Relaxed structures: BaCu8P4

In BaCu8P4, one Cu atom in 16 (11-fold site) was replaced by Zn or Au. All runs used one cell of 26 atoms, in which the atoms and the lattice relaxed.

BaCu8P4 (P-1), relaxed in r2SCAN:
{"group": "P-1", "cell": {"a": 3.841, "b": 7.422, "c": 7.423, "alpha": 86.18, "beta": 75.03, "gamma": 75.01}, "sites": [["Ba", "1a", 0, 0, 0], ["Cu", "2i", 0.013, 0.6211, 0.3532], ["Cu", "2i", 0.2285, 0.111, 0.4318], ["Cu", "2i", 0.3393, 0.4319, 0.889], ["Cu", "2i", 0.3659, 0.6468, 0.6212], ["P", "2i", 0.2329, 0.3435, 0.1907], ["P", "2i", 0.4238, 0.8092, 0.3436]]}

BaCu8P4 (P-1), relaxed in PBEsol:
{"group": "P-1", "cell": {"a": 3.789, "b": 7.37, "c": 7.372, "alpha": 86.22, "beta": 75.13, "gamma": 75.11}, "sites": [["Ba", "1a", 0, 0, 0], ["Cu", "2i", 0.0139, 0.6191, 0.3535], ["Cu", "2i", 0.2282, 0.1104, 0.4332], ["Cu", "2i", 0.3384, 0.4332, 0.8896], ["Cu", "2i", 0.3671, 0.6465, 0.6192], ["P", "2i", 0.2349, 0.3404, 0.19], ["P", "2i", 0.425, 0.8099, 0.3405]]}

BaCu8P4 (P-1), relaxed in HSE06:
{"group": "P-1", "cell": {"a": 3.888, "b": 7.465, "c": 7.468, "alpha": 86.13, "beta": 74.91, "gamma": 74.91}, "sites": [["Ba", "1a", 0, 0, 0], ["Cu", "2i", 0.0142, 0.6223, 0.3496], ["Cu", "2i", 0.2269, 0.1102, 0.4359], ["Cu", "2i", 0.3369, 0.4359, 0.8898], ["Cu", "2i", 0.3636, 0.6503, 0.6224], ["P", "2i", 0.233, 0.3425, 0.1917], ["P", "2i", 0.4249, 0.8081, 0.3426]]}

Zn substituting for Cu (11-fold site) in BaCu8P4 (P-1), 1 in 16, relaxed in r2SCAN:
26
Lattice="-5.0938 -5.0974 -1.9277 5.0704 -5.0744 1.9284 -0.0003 -0.0006 7.7129" pbc="T T T"
Cu -0.167 -6.457 0.001
P -2.407 -5.868 0.042
Cu -2.338 -3.453 0.043
Cu -1.629 -7.439 1.929
P 0.755 -7.447 1.928
Cu 1.347 -5.216 1.931
Ba 5.056 -5.071 1.935
Cu -1.356 -4.955 1.929
Cu 1.625 -2.757 1.921
P -0.784 -2.708 1.928
Cu 2.308 -6.692 3.847
P -2.407 -5.867 3.815
Cu -2.332 -3.448 3.816
Cu -0.16 -6.444 3.855
P 2.351 -4.305 3.856
Cu 0.14 -3.678 3.851
Cu -1.605 -7.496 5.783
P 0.757 -7.447 5.784
Cu 1.362 -5.224 5.782
Ba 5.054 -5.059 5.779
Zn -1.354 -4.986 5.785
Cu 1.648 -2.771 5.794
P -0.77 -2.682 5.786
Cu 2.286 -6.732 7.723
P 2.342 -4.329 7.715
Cu 0.133 -3.688 7.719

Zn substituting for Cu (11-fold site) in BaCu8P4 (P-1), 1 in 16, relaxed in PBEsol:
26
Lattice="-5.0562 -5.0605 -1.9032 5.0324 -5.037 1.9038 -0.001 -0.0005 7.6166" pbc="T T T"
Cu -0.173 -6.395 0.001
P -2.411 -5.816 0.046
Cu -2.312 -3.418 0.033
Cu -1.636 -7.374 1.904
P 0.736 -7.413 1.904
Cu 1.327 -5.188 1.905
Ba 5.022 -5.03 1.908
Cu -1.332 -4.91 1.905
P -0.763 -2.67 1.904
Cu 1.627 -2.747 1.898
Cu 2.282 -6.664 3.8
Cu -0.167 -6.387 3.808
P -2.411 -5.815 3.763
P 2.354 -4.289 3.806
Cu 0.144 -3.67 3.807
Cu -2.307 -3.412 3.778
Cu -1.625 -7.412 5.715
P 0.735 -7.417 5.712
Cu 1.342 -5.197 5.711
Ba 5.012 -5.017 5.708
Zn -1.329 -4.931 5.712
Cu 1.653 -2.763 5.72
P -0.746 -2.628 5.714
Cu 2.26 -6.701 7.624
P 2.347 -4.31 7.619
Cu 0.139 -3.677 7.619

Zn substituting for Cu (11-fold site) in BaCu8P4 (P-1), 1 in 16, relaxed in HSE06:
26
Lattice="-5.1361 -5.1358 -1.9526 5.0951 -5.0951 1.9533 0.0011 -0.0006 7.8088" pbc="T T T"
Cu -0.193 -6.523 0.003
P -2.434 -5.892 0.039
Cu -2.343 -3.451 0.048
Cu 1.656 -2.778 1.941
Cu -1.669 -7.479 1.952
P 0.738 -7.487 1.952
Cu 1.369 -5.254 1.957
Ba 5.068 -5.097 1.962
Cu -1.395 -4.978 1.953
P -0.783 -2.725 1.951
Ba -0.05 -10.214 3.897
Cu 2.296 -6.743 3.897
Cu -0.189 -6.509 3.901
P -2.439 -5.89 3.863
P 2.362 -4.338 3.906
Cu 0.156 -3.663 3.894
Cu -2.336 -3.442 3.854
Cu -1.638 -7.544 5.855
P 0.742 -7.481 5.854
Cu 1.392 -5.262 5.858
Zn -1.421 -5.008 5.853
Cu 1.678 -2.794 5.868
P -0.77 -2.715 5.859
Cu 2.278 -6.791 7.824
P 2.355 -4.366 7.814
Cu 0.148 -3.68 7.819

Au substituting for Cu (11-fold site) in BaCu8P4 (P-1), 1 in 16, relaxed in r2SCAN:
26
Lattice="-5.0959 -5.13 -1.942 5.0706 -5.1047 1.9424 0 -0.0003 7.7686" pbc="T T T"
Ba -0.026 -10.218 0.011
Cu -0.155 -6.525 0.019
P -2.424 -5.951 0.105
Cu -2.354 -3.473 0.139
Cu -1.615 -7.506 1.942
P 0.773 -7.48 1.945
Cu 1.332 -5.245 1.94
Cu -1.346 -5.012 1.936
Cu 1.644 -2.813 1.936
P -0.798 -2.742 1.942
Cu -2.366 -3.482 3.731
P -2.419 -5.945 3.773
Cu 2.312 -6.703 3.872
Cu -0.163 -6.516 3.869
P 2.333 -4.329 3.879
Cu 0.116 -3.666 3.886
Cu -1.578 -7.57 5.837
P 0.767 -7.487 5.828
Cu 1.392 -5.277 5.83
Ba 5.037 -5.086 5.818
Au -1.474 -4.939 5.825
Cu 1.687 -2.833 5.836
P -0.704 -2.609 5.829
Cu 2.313 -6.753 7.783
P 2.332 -4.338 7.776
Cu 0.124 -3.662 7.769

Au substituting for Cu (11-fold site) in BaCu8P4 (P-1), 1 in 16, relaxed in PBEsol:
26
Lattice="-5.0616 -5.0935 -1.9152 5.0368 -5.0687 1.9157 0.0002 -0.0004 7.6613" pbc="T T T"
Ba -0.026 -10.147 0.013
Cu -0.162 -6.455 0.017
P -2.435 -5.889 0.111
Cu -2.325 -3.425 0.121
Cu -1.615 -7.444 1.912
P 0.754 -7.446 1.918
Cu 1.309 -5.216 1.915
Cu -1.324 -4.96 1.911
Cu 1.649 -2.797 1.908
P -0.774 -2.697 1.914
P -2.436 -5.884 3.713
Cu -2.33 -3.423 3.698
Cu 2.293 -6.664 3.819
Cu -0.173 -6.451 3.816
P 2.339 -4.309 3.825
Cu 0.128 -3.664 3.831
P 0.749 -7.454 5.746
Ba 4.996 -5.043 5.735
Au -1.451 -4.913 5.742
P -0.686 -2.578 5.747
Cu -1.579 -7.521 5.76
Cu 1.358 -5.247 5.75
Cu 1.696 -2.822 5.757
Cu 2.289 -6.736 7.677
P 2.339 -4.332 7.67
Cu 0.135 -3.665 7.661

Au substituting for Cu (11-fold site) in BaCu8P4 (P-1), 1 in 16, relaxed in HSE06:
26
Lattice="-5.1153 -5.1514 -1.9596 5.1028 -5.1386 1.9598 -0.0024 -0.0002 7.845" pbc="T T T"
Cu -0.162 -6.574 0.015
P -2.434 -5.96 0.096
Cu -2.33 -3.436 0.107
Cu -1.639 -7.52 1.961
P 0.771 -7.524 1.965
Cu 1.367 -5.291 1.959
Ba 5.086 -5.124 1.97
Cu -1.391 -5.014 1.96
Cu 1.695 -2.851 1.955
P -0.782 -2.754 1.96
P -2.433 -5.957 3.827
Cu -2.334 -3.439 3.813
Cu 2.317 -6.767 3.913
Cu -0.169 -6.568 3.91
P 2.358 -4.366 3.917
Cu 0.141 -3.676 3.924
Cu -1.605 -7.602 5.889
P 0.768 -7.535 5.884
Cu 1.404 -5.314 5.883
Ba 5.076 -5.116 5.875
Au -1.491 -4.977 5.885
Cu 1.72 -2.865 5.891
P -0.712 -2.649 5.884
Cu 2.314 -6.823 7.85
P 2.35 -4.383 7.848
Cu 0.142 -3.674 7.844
